W4S3Se2Te3 (Pm)

The starting structure is that of WTe2 (Pmn2_1), with 3/8 of the Te replaced by S and 1/4 of the Te replaced by Se in one ordered arrangement.

Structure relaxed by r2SCAN+rVV10 in the program VASP.

Computing times, on virtual CPUs of a shared AMD EPYC server
Method | k-points | One run
r2SCAN+rVV10 (VASP) | 5×8×2 | not given
r2SCAN (GPAW) | 5×8×2 | 6.1 min on 8 CPUs
One run is the wall time to compute the 12-atom cell from scratch, at fixed geometry with those k-points, plus any analysis of its bands, orbitals and charges, which differs between methods.

The formation energy's elemental references include the S8 molecule.

data_W4S3Se2Te3
_symmetry_space_group_name_H-M 'Pm'
_symmetry_Int_Tables_number 6
_cell_length_a 5.975
_cell_length_b 3.307
_cell_length_c 14.007
_cell_angle_alpha 90
_cell_angle_beta 91.2
_cell_angle_gamma 90
loop_
_atom_site_label
_atom_site_fract_x
_atom_site_fract_y
_atom_site_fract_z
S1 0.7622 0.5 0.6196
S2 0.5778 0 0.8954
S3 0.4129 0.5 0.4174
Se1 0.2505 0 0.1116
Se2 0.0649 0.5 0.8443
Te1 0.7386 0.5 0.0979
Te2 0.2707 0 0.6205
Te3 0.9187 0 0.3479
W1 0.0279 0.5 0.4936
W2 0.9748 0 0.9723
W3 0.3502 0.5 0.9842
W4 0.651 0 0.5046

Property | r2SCAN+rVV10
Formation energy (eV/atom) | −0.458